Relaxed structures: AgCd2AlO4

Films of AgCd2AlO4 with (100) faces were cut to different thicknesses. Each has the bulk's composition, and bare surfaces. Indices refer to the conventional cell of the ordered crystal (I-42m). The in-plane lattice was held at the bulk's, and all atoms relaxed.

AgCd2AlO4 (I-42m), relaxed in HSE06:
{"group": "I-42m", "cell": {"a": 5.104, "c": 8.848}, "sites": [["Ag", "2a", 0, 0, 0], ["Al", "2b", 0, 0, 0.5], ["Cd", "4d", 0, 0.5, 0.25], ["O", "8i", 0.2002, 0.2002, 0.3847]]}

AgCd2AlO4 (I-42m), relaxed in r2SCAN+rVV10:
{"group": "I-42m", "cell": {"a": 5.117, "c": 8.64}, "sites": [["Ag", "2a", 0, 0, 0], ["Al", "2b", 0, 0, 0.5], ["Cd", "4d", 0, 0.5, 0.25], ["O", "8i", 0.2018, 0.2018, 0.3855]]}

The (100) surface of AgCd2AlO4 (I-42m), 5.1 Å film, relaxed in HSE06:
16
Lattice="8.8455 0 0 0 5.1044 0 0 0 17.5873" pbc="T T F"
O 1.366 1.857 6.803
O 7.479 3.247 6.803
Ag 4.423 2.552 7.174
Al 0 2.552 7.623
Cd 1.833 0.154 7.815
Cd 7.012 4.951 7.815
O 3.617 1.134 8.796
O 8.04 1.418 8.792
O 0.806 3.686 8.792
O 5.228 3.97 8.796
Cd 6.256 2.398 9.773
Cd 2.589 2.706 9.773
Al 4.423 0 9.965
Ag 0 0 10.413
O 5.789 0.695 10.785
O 3.056 4.409 10.785

The (100) surface of AgCd2AlO4 (I-42m), 5.1 Å film, relaxed in PBEsol:
16
Lattice="8.8873 0 0 0 5.0552 0 0 0 17.5873" pbc="T T F"
O 1.333 1.789 6.74
O 7.554 3.266 6.74
Ag 4.444 2.528 7.344
Al 0 2.528 7.595
Cd 1.83 0.116 7.775
Cd 7.057 4.939 7.775
O 3.577 1.064 8.791
O 8.021 1.463 8.796
O 0.867 3.592 8.796
O 5.31 3.991 8.791
Cd 6.274 2.411 9.812
Cd 2.613 2.644 9.812
Al 4.444 0 9.992
Ag 0 0 10.244
O 5.777 0.739 10.847
O 3.11 4.316 10.847

The (100) surface of AgCd2AlO4 (I-42m), 5.1 Å film, relaxed in r2SCAN:
16
Lattice="8.7597 0 0 0 5.1145 0 0 0 17.5873" pbc="T T F"
O 1.417 1.904 6.812
O 7.343 3.211 6.812
Ag 4.38 2.557 7.157
Al 0 2.557 7.599
Cd 1.834 0.179 7.851
Cd 6.926 4.935 7.851
O 3.626 1.159 8.817
O 8.006 1.399 8.77
O 0.754 3.716 8.77
O 5.133 3.956 8.817
Cd 6.214 2.378 9.736
Cd 2.546 2.737 9.736
Al 4.38 0 9.989
Ag 0 0 10.431
O 5.797 0.653 10.776
O 2.963 4.461 10.776

The (100) surface of AgCd2AlO4 (I-42m), 5.1 Å film, relaxed in r2SCAN+rVV10:
16
Lattice="8.6399 0 0 0 5.1169 0 0 0 17.5873" pbc="T T F"
O 1.456 1.942 6.824
O 7.184 3.175 6.824
Ag 4.32 2.558 7.124
Al 0 2.558 7.577
Cd 1.82 0.204 7.881
Cd 6.82 4.913 7.881
O 7.935 1.375 8.748
O 0.705 3.742 8.748
O 3.615 1.183 8.839
O 5.025 3.933 8.839
Cd 6.14 2.354 9.706
Cd 2.5 2.762 9.706
Al 4.32 0 10.01
Ag 0 0 10.464
O 5.776 0.617 10.764
O 2.864 4.5 10.764

The (100) surface of AgCd2AlO4 (I-42m), 7.6 Å film, relaxed in HSE06:
24
Lattice="8.8455 0 0 0 5.1044 0 0 0 20.1149" pbc="T T F"
O 1.231 1.705 6.522
O 7.615 3.4 6.522
Al 0 2.552 7.383
Cd 1.838 0.091 7.527
Cd 7.008 5.014 7.527
Ag 4.423 2.552 7.922
O 7.887 1.518 8.548
O 0.959 3.586 8.548
O 3.359 0.972 9.021
O 5.487 4.132 9.021
Ag 0 0 10.057
Al 4.423 0 10.057
Cd 2.12 2.552 10.057
Cd 6.725 2.552 10.057
O 5.487 0.972 11.094
O 3.359 4.132 11.094
O 0.959 1.518 11.567
O 7.887 3.586 11.567
Ag 4.423 2.552 12.193
Cd 7.008 0.091 12.588
Cd 1.838 5.014 12.588
Al 0 2.552 12.732
O 7.615 1.705 13.593
O 1.231 3.4 13.593

The (100) surface of AgCd2AlO4 (I-42m), 7.6 Å film, relaxed in PBEsol:
24
Lattice="8.8873 0 0 0 5.0552 0 0 0 20.1149" pbc="T T F"
O 1.213 1.675 6.446
O 7.674 3.38 6.446
Al 0 2.528 7.34
Cd 1.803 0.083 7.484
Cd 7.084 4.972 7.484
Ag 4.444 2.528 8.401
O 7.945 1.506 8.541
O 0.942 3.549 8.541
O 3.318 0.891 8.987
O 5.57 4.164 8.987
Ag 0 0 10.057
Al 4.444 0 10.057
Cd 2.054 2.528 10.057
Cd 6.833 2.528 10.057
O 5.57 0.891 11.127
O 3.318 4.164 11.127
O 0.942 1.506 11.574
O 7.945 3.549 11.574
Ag 4.444 2.528 11.714
Cd 7.084 0.083 12.631
Cd 1.803 4.972 12.631
Al 0 2.528 12.775
O 7.674 1.675 13.669
O 1.213 3.38 13.669

The (100) surface of AgCd2AlO4 (I-42m), 7.6 Å film, relaxed in r2SCAN:
24
Lattice="8.7597 0 0 0 5.1145 0 0 0 20.1149" pbc="T T F"
O 1.239 1.719 6.491
O 7.521 3.396 6.491
Al 0 2.557 7.355
Cd 1.813 0.084 7.498
Cd 6.947 5.031 7.498
Ag 4.38 2.557 8.079
O 7.831 1.519 8.533
O 0.929 3.596 8.533
O 3.295 0.945 9.02
O 5.465 4.17 9.02
Ag 0 0 10.057
Al 4.38 0 10.057
Cd 2.063 2.557 10.057
Cd 6.697 2.557 10.057
O 5.465 0.945 11.095
O 3.295 4.17 11.095
O 0.929 1.519 11.582
O 7.831 3.596 11.582
Ag 4.38 2.557 12.036
Cd 6.947 0.084 12.617
Cd 1.813 5.031 12.617
Al 0 2.557 12.76
O 7.521 1.719 13.624
O 1.239 3.396 13.624

The (100) surface of AgCd2AlO4 (I-42m), 7.6 Å film, relaxed in r2SCAN+rVV10:
24
Lattice="8.6399 0 0 0 5.1169 0 0 0 20.1149" pbc="T T F"
O 1.27 1.746 6.502
O 7.37 3.371 6.502
Al 0 2.558 7.353
Cd 1.797 0.091 7.509
Cd 6.842 5.026 7.509
Ag 4.32 2.558 7.981
O 7.733 1.509 8.532
O 0.907 3.608 8.532
O 3.255 0.964 9.024
O 5.385 4.153 9.024
Ag 0 0 10.057
Al 4.32 0 10.057
Cd 2.039 2.558 10.057
Cd 6.601 2.558 10.057
O 5.385 0.964 11.09
O 3.255 4.153 11.09
O 0.907 1.509 11.583
O 7.733 3.608 11.583
Ag 4.32 2.558 12.134
Cd 6.842 0.091 12.606
Cd 1.797 5.026 12.606
Al 0 2.558 12.762
O 7.37 1.746 13.612
O 1.27 3.371 13.612

The (100) surface of AgCd2AlO4 (I-42m), 10.1 Å film, relaxed in HSE06:
32
Lattice="8.8455 0 0 0 5.1044 0 0 0 22.6425" pbc="T T F"
O 1.292 1.78 6.599
O 7.553 3.325 6.599
Al 0 2.552 7.448
Cd 1.791 0.099 7.573
Cd 7.055 5.006 7.573
Ag 4.423 2.552 7.754
O 7.974 1.463 8.623
O 0.872 3.641 8.623
O 3.376 0.997 8.95
O 5.47 4.108 8.95
Al 4.423 0 9.972
Cd 2.138 2.527 10.004
Cd 6.708 2.578 10.004
Ag 0 0 10.294
O 5.49 0.995 10.977
O 3.356 4.11 10.977
O 1.067 1.558 11.666
O 7.778 3.547 11.666
Ag 4.423 2.552 12.348
Cd 6.56 0.026 12.638
Cd 2.285 5.079 12.638
Al 0 2.552 12.67
O 7.798 1.555 13.692
O 1.047 3.549 13.692
O 3.551 1.089 14.02
O 5.294 4.015 14.02
Ag 0 0 14.888
Cd 6.214 2.453 15.069
Cd 2.632 2.651 15.069
Al 4.423 0 15.195
O 5.715 0.773 16.043
O 3.13 4.332 16.043

The (100) surface of AgCd2AlO4 (I-42m), 10.1 Å film, relaxed in PBEsol:
32
Lattice="8.8873 0 0 0 5.0552 0 0 0 22.6425" pbc="T T F"
O 1.245 1.717 6.519
O 7.643 3.338 6.519
Al 0 2.528 7.415
Cd 1.764 0.066 7.512
Cd 7.124 4.989 7.512
Ag 4.444 2.528 8.266
O 7.991 1.48 8.62
O 0.897 3.575 8.62
O 3.315 0.898 8.943
O 5.573 4.157 8.943
Al 4.444 0 9.989
Cd 2.111 2.482 10.03
Cd 6.776 2.573 10.03
Ag 0 0 10.202
O 5.476 1.042 10.996
O 3.411 4.013 10.996
O 1.032 1.485 11.646
O 7.855 3.57 11.646
Ag 4.444 2.528 12.44
Cd 6.555 0.046 12.612
Cd 2.332 5.01 12.612
Al 0 2.528 12.653
O 7.758 1.629 13.7
O 1.129 3.426 13.7
O 3.547 1.048 14.023
O 5.34 4.007 14.023
Ag 0 0 14.376
Cd 6.207 2.461 15.13
Cd 2.68 2.594 15.13
Al 4.444 0 15.228
O 5.688 0.811 16.123
O 3.199 4.245 16.123

The (100) surface of AgCd2AlO4 (I-42m), 10.1 Å film, relaxed in r2SCAN:
32
Lattice="8.7597 0 0 0 5.1145 0 0 0 22.6425" pbc="T T F"
O 1.333 1.826 6.603
O 7.427 3.288 6.603
Al 0 2.557 7.439
Cd 1.766 0.103 7.565
Cd 6.994 5.012 7.565
Ag 4.38 2.557 7.806
O 7.942 1.443 8.623
O 0.817 3.671 8.623
O 3.327 0.986 8.949
O 5.433 4.128 8.949
Al 4.38 0 9.971
Cd 2.1 2.537 9.987
Cd 6.66 2.578 9.987
Ag 0 0 10.328
O 5.445 0.995 10.973
O 3.315 4.119 10.973
O 1.065 1.562 11.67
O 7.695 3.553 11.67
Ag 4.38 2.557 12.315
Cd 6.48 0.02 12.655
Al 0 2.557 12.671
Cd 2.28 5.094 12.655
O 7.707 1.571 13.694
O 1.053 3.544 13.694
O 3.563 1.114 14.02
O 5.197 4 14.02
Ag 0 0 14.837
Cd 6.145 2.455 15.077
Cd 2.614 2.66 15.077
Al 4.38 0 15.203
O 5.713 0.731 16.04
O 3.047 4.383 16.04

The (100) surface of AgCd2AlO4 (I-42m), 10.1 Å film, relaxed in r2SCAN+rVV10:
32
Lattice="8.6399 0 0 0 5.1169 0 0 0 22.6425" pbc="T T F"
O 1.391 1.887 6.648
O 7.249 3.23 6.648
Al 0 2.558 7.45
Cd 1.746 0.131 7.612
Cd 6.894 4.986 7.612
Ag 4.32 2.558 7.665
O 7.888 1.406 8.634
O 0.752 3.711 8.634
O 3.313 1.026 8.954
O 5.327 4.091 8.954
Al 4.32 0 9.976
Cd 2.071 2.56 9.961
Cd 6.569 2.557 9.961
Ag 0 0 10.406
O 5.404 0.968 10.977
O 3.236 4.149 10.977
O 1.084 1.591 11.666
O 7.556 3.526 11.666
Ag 4.32 2.558 12.236
Cd 2.249 0.002 12.682
Al 0 2.558 12.666
Cd 6.391 5.115 12.682
O 7.633 1.533 13.689
O 1.007 3.584 13.689
O 3.568 1.153 14.008
O 5.072 3.964 14.008
Ag 0 0 14.977
Cd 6.066 2.427 15.031
Cd 2.574 2.689 15.031
Al 4.32 0 15.193
O 5.711 0.671 15.994
O 2.929 4.446 15.994

The (100) surface of AgCd2AlO4 (I-42m), 12.6 Å film, relaxed in HSE06:
40
Lattice="8.8455 0 0 0 5.1044 0 0 0 25.1701" pbc="T T F"
O 1.272 1.761 6.563
O 7.573 3.343 6.563
Al 0 2.552 7.423
Cd 1.794 0.089 7.532
Cd 7.052 5.015 7.532
Ag 4.423 2.552 7.813
O 7.944 1.479 8.592
O 0.901 3.625 8.592
O 3.361 0.967 8.947
O 5.484 4.137 8.947
Al 4.423 0 9.983
Cd 2.175 2.547 9.99
Cd 6.671 2.558 9.99
Ag 0 0 10.221
O 5.423 1.04 11.012
O 3.423 4.065 11.012
O 1.066 1.545 11.596
O 7.779 3.559 11.596
Cd 2.291 0 12.585
Cd 6.555 0 12.585
Al 0 2.552 12.585
Ag 4.423 2.552 12.585
O 7.779 1.545 13.574
O 1.066 3.559 13.574
O 3.423 1.04 14.158
O 5.423 4.065 14.158
Ag 0 0 14.949
Al 4.423 0 15.187
Cd 6.671 2.547 15.18
Cd 2.175 2.558 15.18
O 5.484 0.967 16.223
O 3.361 4.137 16.223
O 0.901 1.479 16.578
O 7.944 3.625 16.578
Ag 4.423 2.552 17.357
Cd 7.052 0.089 17.638
Cd 1.794 5.015 17.638
Al 0 2.552 17.747
O 7.573 1.761 18.607
O 1.272 3.343 18.607

The (100) surface of AgCd2AlO4 (I-42m), 12.6 Å film, relaxed in PBEsol:
40
Lattice="8.8873 0 0 0 5.0552 0 0 0 25.1701" pbc="T T F"
O 1.257 1.73 6.52
O 7.631 3.325 6.52
Al 0 2.528 7.413
Cd 1.769 0.076 7.513
Cd 7.119 4.979 7.513
Ag 4.444 2.528 8.252
O 7.993 1.472 8.611
O 0.895 3.584 8.611
O 3.318 0.892 8.953
O 5.569 4.163 8.953
Al 4.444 0 10.011
Cd 2.151 2.524 10.012
Cd 6.736 2.531 10.012
Ag 0 0 10.203
O 5.431 1.062 11.041
O 3.456 3.993 11.041
O 1.059 1.506 11.592
O 7.828 3.549 11.592
Cd 2.315 0 12.585
Cd 6.572 0 12.585
Al 0 2.528 12.585
Ag 4.444 2.528 12.585
O 7.828 1.506 13.578
O 1.059 3.549 13.578
O 3.456 1.062 14.129
O 5.431 3.993 14.129
Ag 0 0 14.968
Al 4.444 0 15.159
Cd 2.151 2.531 15.158
Cd 6.736 2.524 15.158
O 5.569 0.892 16.217
O 3.318 4.163 16.217
O 0.895 1.472 16.559
O 7.993 3.584 16.559
Ag 4.444 2.528 16.918
Cd 7.119 0.076 17.657
Cd 1.769 4.979 17.657
Al 0 2.528 17.757
O 7.631 1.73 18.65
O 1.257 3.325 18.65

The (100) surface of AgCd2AlO4 (I-42m), 12.6 Å film, relaxed in r2SCAN:
40
Lattice="8.7597 0 0 0 5.1145 0 0 0 25.1701" pbc="T T F"
O 1.306 1.802 6.552
O 7.454 3.313 6.552
Al 0 2.557 7.405
Cd 1.766 0.09 7.507
Cd 6.993 5.025 7.507
Ag 4.38 2.557 7.921
O 7.909 1.462 8.582
O 0.851 3.653 8.582
O 3.3 0.942 8.945
O 5.46 4.172 8.945
Al 4.38 0 9.983
Cd 2.134 2.56 9.97
Cd 6.625 2.554 9.97
Ag 0 0 10.243
O 5.36 1.058 11.009
O 3.4 4.057 11.009
O 1.061 1.551 11.593
O 7.699 3.564 11.593
Cd 2.282 0 12.585
Cd 6.477 0 12.585
Al 0 2.557 12.585
Ag 4.38 2.557 12.585
O 7.699 1.551 13.577
O 1.061 3.564 13.577
O 3.4 1.058 14.161
O 5.36 4.057 14.161
Ag 0 0 14.928
Al 4.38 0 15.187
Cd 2.134 2.554 15.2
Cd 6.625 2.56 15.2
O 5.46 0.942 16.225
O 3.3 4.172 16.225
O 0.851 1.462 16.588
O 7.909 3.653 16.588
Ag 4.38 2.557 17.25
Cd 6.993 0.09 17.663
Cd 1.766 5.025 17.663
Al 0 2.557 17.765
O 7.454 1.802 18.618
O 1.306 3.313 18.618

The (100) surface of AgCd2AlO4 (I-42m), 12.6 Å film, relaxed in r2SCAN+rVV10:
40
Lattice="8.6399 0 0 0 5.1169 0 0 0 25.1701" pbc="T T F"
O 1.352 1.85 6.578
O 7.288 3.267 6.578
Al 0 2.558 7.406
Cd 1.744 0.106 7.524
Cd 6.896 5.01 7.524
Ag 4.32 2.558 7.829
O 7.839 1.435 8.585
O 0.801 3.682 8.585
O 3.263 0.961 8.947
O 5.377 4.156 8.947
Al 4.32 0 9.983
Cd 6.538 2.544 9.952
Cd 2.102 2.573 9.952
Ag 0 0 10.285
O 5.29 1.061 11.01
O 3.349 4.056 11.01
O 1.059 1.56 11.59
O 7.581 3.557 11.59
Cd 2.257 0 12.585
Cd 6.383 0 12.585
Al 0 2.558 12.585
Ag 4.32 2.558 12.585
O 7.581 1.56 13.58
O 1.059 3.557 13.58
O 3.349 1.061 14.161
O 5.29 4.056 14.161
Ag 0 0 14.885
Al 4.32 0 15.187
Cd 2.102 2.544 15.218
Cd 6.538 2.573 15.218
O 5.377 0.961 16.224
O 3.263 4.156 16.224
O 0.801 1.435 16.585
O 7.839 3.682 16.585
Ag 4.32 2.558 17.341
Cd 6.896 0.106 17.646
Cd 1.744 5.01 17.646
Al 0 2.558 17.764
O 7.288 1.85 18.592
O 1.352 3.267 18.592
